Relaxed structures: MgBeGe2P4

Biaxial strain was applied to MgBeGe2P4 in the (001) plane. Positive strain is tensile. The atoms and the rest of the lattice relaxed, so that the only stress is the imposed one.

MgBeGe2P4 (I-4), relaxed in LDA (VASP):
{"group": "I-4", "cell": {"a": 5.369, "c": 10.635}, "sites": [["Be", "2d", 0, 0.5, 0.75], ["Ge", "2b", 0, 0, 0.5], ["Ge", "2c", 0, 0.5, 0.25], ["Mg", "2a", 0, 0, 0], ["P", "8g", 0.2259, 0.251, 0.6349]]}

MgBeGe2P4 (I-4), relaxed in vdW-DF3-opt2 (Quantum ESPRESSO):
{"group": "I-4", "cell": {"a": 5.42, "c": 10.741}, "sites": [["Be", "2d", 0, 0.5, 0.75], ["Ge", "2b", 0, 0, 0.5], ["Ge", "2c", 0, 0.5, 0.25], ["Mg", "2a", 0, 0, 0], ["P", "8g", 0.2263, 0.2514, 0.6346]]}

MgBeGe2P4 (I-4), relaxed in rSCAN (VASP):
{"group": "I-4", "cell": {"a": 5.419, "c": 10.702}, "sites": [["Be", "2d", 0, 0.5, 0.75], ["Ge", "2b", 0, 0, 0.5], ["Ge", "2c", 0, 0.5, 0.25], ["Mg", "2a", 0, 0, 0], ["P", "8g", 0.2275, 0.2489, 0.6342]]}

MgBeGe2P4 (I-4), relaxed in r2SCANh (our DFT code):
{"group": "I-4", "cell": {"a": 5.418, "c": 10.691}, "sites": [["Be", "2d", 0, 0.5, 0.75], ["Ge", "2b", 0, 0, 0.5], ["Ge", "2c", 0, 0.5, 0.25], ["Mg", "2a", 0, 0, 0], ["P", "8g", 0.2276, 0.2478, 0.6342]]}

MgBeGe2P4 (I-4), -1.2% biaxial strain in the (001) plane, relaxed in r2SCAN (our DFT code):
{"group": "I-4", "cell": {"a": 5.362, "c": 10.83}, "sites": [["Be", "2d", 0, 0.5, 0.75], ["Ge", "2b", 0, 0, 0.5], ["Ge", "2c", 0, 0.5, 0.25], ["Mg", "2a", 0, 0, 0], ["P", "8g", 0.2272, 0.2498, 0.6344]]}

MgBeGe2P4 (I-4), -1.2% biaxial strain in the (001) plane, relaxed in PBEsol (our DFT code):
{"group": "I-4", "cell": {"a": 5.34, "c": 10.82}, "sites": [["Be", "2d", 0, 0.5, 0.75], ["Ge", "2b", 0, 0, 0.5], ["Ge", "2c", 0, 0.5, 0.25], ["Mg", "2a", 0, 0, 0], ["P", "8g", 0.2257, 0.2518, 0.635]]}

MgBeGe2P4 (I-4), -1.2% biaxial strain in the (001) plane, relaxed in LDA (VASP):
{"group": "I-4", "cell": {"a": 5.304, "c": 10.756}, "sites": [["Be", "2d", 0, 0.5, 0.75], ["Ge", "2b", 0, 0, 0.5], ["Ge", "2c", 0, 0.5, 0.25], ["Mg", "2a", 0, 0, 0], ["P", "8g", 0.2256, 0.2523, 0.635]]}

MgBeGe2P4 (I-4), -1.2% biaxial strain in the (001) plane, relaxed in vdW-DF3-opt2 (Quantum ESPRESSO):
{"group": "I-4", "cell": {"a": 5.355, "c": 10.858}, "sites": [["Be", "2d", 0, 0.5, 0.75], ["Ge", "2b", 0, 0, 0.5], ["Ge", "2c", 0, 0.5, 0.25], ["Mg", "2a", 0, 0, 0], ["P", "8g", 0.2261, 0.2527, 0.6347]]}

MgBeGe2P4 (I-4), -1.2% biaxial strain in the (001) plane, relaxed in rSCAN (VASP):
{"group": "I-4", "cell": {"a": 5.353, "c": 10.815}, "sites": [["Be", "2d", 0, 0.5, 0.75], ["Ge", "2b", 0, 0, 0.5], ["Ge", "2c", 0, 0.5, 0.25], ["Mg", "2a", 0, 0, 0], ["P", "8g", 0.2273, 0.2502, 0.6344]]}

MgBeGe2P4 (I-4), -1.2% biaxial strain in the (001) plane, relaxed in r2SCANh (our DFT code):
{"group": "I-4", "cell": {"a": 5.353, "c": 10.806}, "sites": [["Be", "2d", 0, 0.5, 0.75], ["Ge", "2b", 0, 0, 0.5], ["Ge", "2c", 0, 0.5, 0.25], ["Mg", "2a", 0, 0, 0], ["P", "8g", 0.2274, 0.2491, 0.6343]]}

MgBeGe2P4 (I-4), -1.2% biaxial strain in the (001) plane, relaxed in HSE06 (VASP):
{"group": "I-4", "cell": {"a": 5.349, "c": 10.812}, "sites": [["Be", "2d", 0, 0.5, 0.75], ["Ge", "2b", 0, 0, 0.5], ["Ge", "2c", 0, 0.5, 0.25], ["Mg", "2a", 0, 0, 0], ["P", "8g", 0.2268, 0.2498, 0.6346]]}

MgBeGe2P4 (I-4), -2.4% biaxial strain in the (001) plane, relaxed in r2SCAN (our DFT code):
{"group": "I-4", "cell": {"a": 5.297, "c": 10.942}, "sites": [["Be", "2d", 0, 0.5, 0.75], ["Ge", "2b", 0, 0, 0.5], ["Ge", "2c", 0, 0.5, 0.25], ["Mg", "2a", 0, 0, 0], ["P", "8g", 0.227, 0.2511, 0.6346]]}

MgBeGe2P4 (I-4), -2.4% biaxial strain in the (001) plane, relaxed in PBEsol (our DFT code):
{"group": "I-4", "cell": {"a": 5.275, "c": 10.938}, "sites": [["Be", "2d", 0, 0.5, 0.75], ["Ge", "2b", 0, 0, 0.5], ["Ge", "2c", 0, 0.5, 0.25], ["Mg", "2a", 0, 0, 0], ["P", "8g", 0.2254, 0.2531, 0.6352]]}

MgBeGe2P4 (I-4), -2.4% biaxial strain in the (001) plane, relaxed in LDA (VASP):
{"group": "I-4", "cell": {"a": 5.24, "c": 10.874}, "sites": [["Be", "2d", 0, 0.5, 0.75], ["Ge", "2b", 0, 0, 0.5], ["Ge", "2c", 0, 0.5, 0.25], ["Mg", "2a", 0, 0, 0], ["P", "8g", 0.2254, 0.2536, 0.6352]]}

MgBeGe2P4 (I-4), -2.4% biaxial strain in the (001) plane, relaxed in vdW-DF3-opt2 (Quantum ESPRESSO):
{"group": "I-4", "cell": {"a": 5.29, "c": 10.974}, "sites": [["Be", "2d", 0, 0.5, 0.75], ["Ge", "2b", 0, 0, 0.5], ["Ge", "2c", 0, 0.5, 0.25], ["Mg", "2a", 0, 0, 0], ["P", "8g", 0.2259, 0.2539, 0.6349]]}

MgBeGe2P4 (I-4), -2.4% biaxial strain in the (001) plane, relaxed in rSCAN (VASP):
{"group": "I-4", "cell": {"a": 5.288, "c": 10.929}, "sites": [["Be", "2d", 0, 0.5, 0.75], ["Ge", "2b", 0, 0, 0.5], ["Ge", "2c", 0, 0.5, 0.25], ["Mg", "2a", 0, 0, 0], ["P", "8g", 0.227, 0.2515, 0.6345]]}

MgBeGe2P4 (I-4), -2.4% biaxial strain in the (001) plane, relaxed in r2SCANh (our DFT code):
{"group": "I-4", "cell": {"a": 5.288, "c": 10.917}, "sites": [["Be", "2d", 0, 0.5, 0.75], ["Ge", "2b", 0, 0, 0.5], ["Ge", "2c", 0, 0.5, 0.25], ["Mg", "2a", 0, 0, 0], ["P", "8g", 0.2271, 0.2505, 0.6345]]}

MgBeGe2P4 (I-4), -2.4% biaxial strain in the (001) plane, relaxed in HSE06 (VASP):
{"group": "I-4", "cell": {"a": 5.285, "c": 10.923}, "sites": [["Be", "2d", 0, 0.5, 0.75], ["Ge", "2b", 0, 0, 0.5], ["Ge", "2c", 0, 0.5, 0.25], ["Mg", "2a", 0, 0, 0], ["P", "8g", 0.2266, 0.2511, 0.6347]]}

MgBeGe2P4 (I-4), -3.6% biaxial strain in the (001) plane, relaxed in r2SCAN (our DFT code):
{"group": "I-4", "cell": {"a": 5.232, "c": 11.052}, "sites": [["Be", "2d", 0, 0.5, 0.75], ["Ge", "2b", 0, 0, 0.5], ["Ge", "2c", 0, 0.5, 0.25], ["Mg", "2a", 0, 0, 0], ["P", "8g", 0.2268, 0.2524, 0.6347]]}

MgBeGe2P4 (I-4), -3.6% biaxial strain in the (001) plane, relaxed in PBEsol (our DFT code):
{"group": "I-4", "cell": {"a": 5.211, "c": 11.054}, "sites": [["Be", "2d", 0, 0.5, 0.75], ["Ge", "2b", 0, 0, 0.5], ["Ge", "2c", 0, 0.5, 0.25], ["Mg", "2a", 0, 0, 0], ["P", "8g", 0.2252, 0.2545, 0.6353]]}

MgBeGe2P4 (I-4), -3.6% biaxial strain in the (001) plane, relaxed in LDA (VASP):
{"group": "I-4", "cell": {"a": 5.176, "c": 10.99}, "sites": [["Be", "2d", 0, 0.5, 0.75], ["Ge", "2b", 0, 0, 0.5], ["Ge", "2c", 0, 0.5, 0.25], ["Mg", "2a", 0, 0, 0], ["P", "8g", 0.2251, 0.2549, 0.6353]]}

MgBeGe2P4 (I-4), -3.6% biaxial strain in the (001) plane, relaxed in vdW-DF3-opt2 (Quantum ESPRESSO):
{"group": "I-4", "cell": {"a": 5.225, "c": 11.088}, "sites": [["Be", "2d", 0, 0.5, 0.75], ["Ge", "2b", 0, 0, 0.5], ["Ge", "2c", 0, 0.5, 0.25], ["Mg", "2a", 0, 0, 0], ["P", "8g", 0.2257, 0.2552, 0.6351]]}

MgBeGe2P4 (I-4), -3.6% biaxial strain in the (001) plane, relaxed in rSCAN (VASP):
{"group": "I-4", "cell": {"a": 5.223, "c": 11.04}, "sites": [["Be", "2d", 0, 0.5, 0.75], ["Ge", "2b", 0, 0, 0.5], ["Ge", "2c", 0, 0.5, 0.25], ["Mg", "2a", 0, 0, 0], ["P", "8g", 0.2268, 0.2528, 0.6347]]}

MgBeGe2P4 (I-4), -3.6% biaxial strain in the (001) plane, relaxed in r2SCANh (our DFT code):
{"group": "I-4", "cell": {"a": 5.223, "c": 11.027}, "sites": [["Be", "2d", 0, 0.5, 0.75], ["Ge", "2b", 0, 0, 0.5], ["Ge", "2c", 0, 0.5, 0.25], ["Mg", "2a", 0, 0, 0], ["P", "8g", 0.2269, 0.2518, 0.6347]]}

MgBeGe2P4 (I-4), -3.6% biaxial strain in the (001) plane, relaxed in HSE06 (VASP):
{"group": "I-4", "cell": {"a": 5.22, "c": 11.033}, "sites": [["Be", "2d", 0, 0.5, 0.75], ["Ge", "2b", 0, 0, 0.5], ["Ge", "2c", 0, 0.5, 0.25], ["Mg", "2a", 0, 0, 0], ["P", "8g", 0.2263, 0.2524, 0.6349]]}

MgBeGe2P4 (I-4), -3.6% biaxial strain in the (001) plane, other dimensions held, relaxed in r2SCAN (our DFT code):
{"group": "I-4", "cell": {"a": 5.232, "c": 10.715}, "sites": [["Be", "2d", 0, 0.5, 0.75], ["Ge", "2b", 0, 0, 0.5], ["Ge", "2c", 0, 0.5, 0.25], ["Mg", "2a", 0, 0, 0], ["P", "8g", 0.2262, 0.2525, 0.6349]]}

MgBeGe2P4 (I-4), -3.6% biaxial strain in the (001) plane, other dimensions held, relaxed in PBEsol (our DFT code):
{"group": "I-4", "cell": {"a": 5.211, "c": 10.698}, "sites": [["Be", "2d", 0, 0.5, 0.75], ["Ge", "2b", 0, 0, 0.5], ["Ge", "2c", 0, 0.5, 0.25], ["Mg", "2a", 0, 0, 0], ["P", "8g", 0.2246, 0.2545, 0.6355]]}

MgBeGe2P4 (I-4), -3.6% biaxial strain in the (001) plane, other dimensions held, relaxed in LDA (VASP):
{"group": "I-4", "cell": {"a": 5.176, "c": 10.635}, "sites": [["Be", "2d", 0, 0.5, 0.75], ["Ge", "2b", 0, 0, 0.5], ["Ge", "2c", 0, 0.5, 0.25], ["Mg", "2a", 0, 0, 0], ["P", "8g", 0.2246, 0.2549, 0.6355]]}

MgBeGe2P4 (I-4), -3.6% biaxial strain in the (001) plane, other dimensions held, relaxed in vdW-DF3-opt2 (Quantum ESPRESSO):
{"group": "I-4", "cell": {"a": 5.225, "c": 10.741}, "sites": [["Be", "2d", 0, 0.5, 0.75], ["Ge", "2b", 0, 0, 0.5], ["Ge", "2c", 0, 0.5, 0.25], ["Mg", "2a", 0, 0, 0], ["P", "8g", 0.2252, 0.2551, 0.6352]]}

MgBeGe2P4 (I-4), -3.6% biaxial strain in the (001) plane, other dimensions held, relaxed in rSCAN (VASP):
{"group": "I-4", "cell": {"a": 5.223, "c": 10.702}, "sites": [["Be", "2d", 0, 0.5, 0.75], ["Ge", "2b", 0, 0, 0.5], ["Ge", "2c", 0, 0.5, 0.25], ["Mg", "2a", 0, 0, 0], ["P", "8g", 0.2262, 0.2529, 0.6349]]}

MgBeGe2P4 (I-4), -3.6% biaxial strain in the (001) plane, other dimensions held, relaxed in r2SCANh (our DFT code):
{"group": "I-4", "cell": {"a": 5.223, "c": 10.691}, "sites": [["Be", "2d", 0, 0.5, 0.75], ["Ge", "2b", 0, 0, 0.5], ["Ge", "2c", 0, 0.5, 0.25], ["Mg", "2a", 0, 0, 0], ["P", "8g", 0.2263, 0.252, 0.6348]]}

MgBeGe2P4 (I-4), -3.6% biaxial strain in the (001) plane, other dimensions held, relaxed in HSE06 (VASP):
{"group": "I-4", "cell": {"a": 5.22, "c": 10.698}, "sites": [["Be", "2d", 0, 0.5, 0.75], ["Ge", "2b", 0, 0, 0.5], ["Ge", "2c", 0, 0.5, 0.25], ["Mg", "2a", 0, 0, 0], ["P", "8g", 0.2257, 0.2526, 0.635]]}
